Cs7KF8 (Fm-3m)

This crystal was built from CsF (Fm-3m) by replacing 12.5% of the Cs by K in an ordered pattern.

Structure relaxed by r2SCAN in the program VASP. Also run on that structure: the hybrid B3LYP (VASP). Relaxed separately: PBEsol (VASP) and the machine-learned potential PET-MAD-S 1.6+D3(BJ).

Computing times, on virtual CPUs of a shared Intel Xeon server
Method | k-points | One run
r2SCAN (VASP) | 4×4×4 | 3.5 min on 6 CPUs
PBEsol (VASP) | 4×4×4 | 3.9 min on 2 CPUs
B3LYP (VASP) | 2×2×2 | 5.8 min on 4 CPUs
PET-MAD-S 1.6+D3(BJ) | n/a | under 1 s on 1 CPU
One run is the wall time to compute the 16-atom cell from scratch, at fixed geometry with those k-points, plus any analysis of its bands, orbitals and charges, which differs between methods.

The crystal is cubic (Fm-3m). Its primitive cell in extended XYZ format, in Å:
16
Lattice="0 5.94 5.94 5.94 0 5.94 5.94 5.94 0" pbc="T T T"
F 2.97 2.97 2.97
F 5.94 5.94 2.849
F 5.94 2.849 5.94
F 9.031 5.94 5.94
F 2.849 5.94 5.94
F 5.94 9.031 5.94
F 5.94 5.94 9.031
F 8.91 8.91 8.91
K 0 0 0
Cs 2.97 2.97 0
Cs 2.97 0 2.97
Cs 5.94 2.97 2.97
Cs 0 2.97 2.97
Cs 2.97 5.94 2.97
Cs 2.97 2.97 5.94
Cs 5.94 5.94 5.94

Cs has 6 F at 2.97 to 3.09 Å; K has 6 F at 2.85 Å.

At 0 K, PET-MAD-S 1.6+D3(BJ) finds no imaginary vibration at the zone centre. Its r2SCAN energy of mixing from CsF and KF in the Fm-3m structure is +16 meV/atom.

Band gap (eV): r2SCAN gives 6.05, B3LYP gives 7.51, PBEsol gives 5.32
Formation energy (eV/atom): r2SCAN gives −2.868, PBEsol gives −2.668, PET-MAD-S 1.6+D3(BJ) gives −2.920
Volume per atom (Å³): r2SCAN gives 26.20, PBEsol gives 25.52, PET-MAD-S 1.6+D3(BJ) gives 25.78
Bulk modulus (GPa): PET-MAD-S 1.6+D3(BJ) gives 26
Harmonic-mean electron mass (m_e): r2SCAN gives 0.431, PBEsol gives 0.415

In r2SCAN the gap is direct in this ordered cell; the valence edge is mainly F p; the conduction edge is mainly Cs s and F s.